Relaxed structures: HfZrTi2Ge4Si4

A uniaxial stress strained HfZrTi2Ge4Si4 along [100]. Positive strain is tensile. Indices refer to the conventional cell of the ordered crystal (C2). The atoms and the rest of the lattice relaxed, so that the only stress is the imposed one.

HfZrTi2Ge4Si4 (C2), -2.4% uniaxial strain along [100], relaxed in PBEsol (GPAW):
{"group": "C2", "cell": {"a": 8.628, "b": 8.572, "c": 5.039, "beta": 90.06}, "sites": [["Ge", "2a", 0, 0.164, 0], ["Ge", "2b", 0, 0.6633, 0.5], ["Ge", "4c", 0.2498, 0.4102, 0.7503], ["Hf", "2a", 0, 0.5012, 0], ["Si", "2a", 0, 0.8346, 0], ["Si", "2b", 0, 0.3359, 0.5], ["Si", "4c", 0.2497, 0.5881, 0.2495], ["Ti", "4c", 0.25, 0.2516, 0.2499], ["Zr", "2b", 0, 0.0012, 0.5]]}

HfZrTi2Ge4Si4 (C2), -1.2% uniaxial strain along [100], relaxed in PBEsol (GPAW):
{"group": "C2", "cell": {"a": 8.734, "b": 8.565, "c": 5.02, "beta": 90.06}, "sites": [["Ge", "2a", 0, 0.1637, 0], ["Ge", "2b", 0, 0.663, 0.5], ["Ge", "4c", 0.2497, 0.4102, 0.7503], ["Hf", "2a", 0, 0.5012, 0], ["Si", "2a", 0, 0.835, 0], ["Si", "2b", 0, 0.3364, 0.5], ["Si", "4c", 0.2496, 0.5882, 0.2495], ["Ti", "4c", 0.25, 0.2515, 0.2499], ["Zr", "2b", 0, 0.0011, 0.5]]}

HfZrTi2Ge4Si4 (C2), +1.2% uniaxial strain along [100], relaxed in PBEsol (GPAW):
{"group": "C2", "cell": {"a": 8.946, "b": 8.549, "c": 4.985, "beta": 90.07}, "sites": [["Ge", "2a", 0, 0.1628, 0], ["Ge", "2b", 0, 0.6621, 0.5], ["Ge", "4c", 0.2496, 0.4098, 0.7502], ["Hf", "2a", 0, 0.501, 0], ["Si", "2a", 0, 0.836, 0], ["Si", "2b", 0, 0.3375, 0.5], ["Si", "4c", 0.2495, 0.5888, 0.2495], ["Ti", "4c", 0.25, 0.2512, 0.25], ["Zr", "2b", 0, 0.001, 0.5]]}

HfZrTi2Ge4Si4 (C2), +2.4% uniaxial strain along [100], relaxed in PBEsol (GPAW):
{"group": "C2", "cell": {"a": 9.052, "b": 8.541, "c": 4.973, "beta": 90.07}, "sites": [["Ge", "2a", 0, 0.1626, 0], ["Ge", "2b", 0, 0.6619, 0.5], ["Ge", "4c", 0.2496, 0.4098, 0.7502], ["Hf", "2a", 0, 0.5009, 0], ["Si", "2a", 0, 0.8363, 0], ["Si", "2b", 0, 0.3377, 0.5], ["Si", "4c", 0.2495, 0.5889, 0.2495], ["Ti", "4c", 0.25, 0.2512, 0.25], ["Zr", "2b", 0, 0.0009, 0.5]]}

HfZrTi2Ge4Si4 (C2), +2.4% uniaxial strain along [100], other dimensions held, relaxed in PBEsol (GPAW):
{"group": "C2", "cell": {"a": 9.052, "b": 8.557, "c": 5.0, "beta": 90.07}, "sites": [["Ge", "2a", 0, 0.1625, 0], ["Ge", "2b", 0, 0.6618, 0.5], ["Ge", "4c", 0.2496, 0.4098, 0.7502], ["Hf", "2a", 0, 0.501, 0], ["Si", "2a", 0, 0.8363, 0], ["Si", "2b", 0, 0.3378, 0.5], ["Si", "4c", 0.2495, 0.5888, 0.2495], ["Ti", "4c", 0.25, 0.2512, 0.25], ["Zr", "2b", 0, 0.0009, 0.5]]}
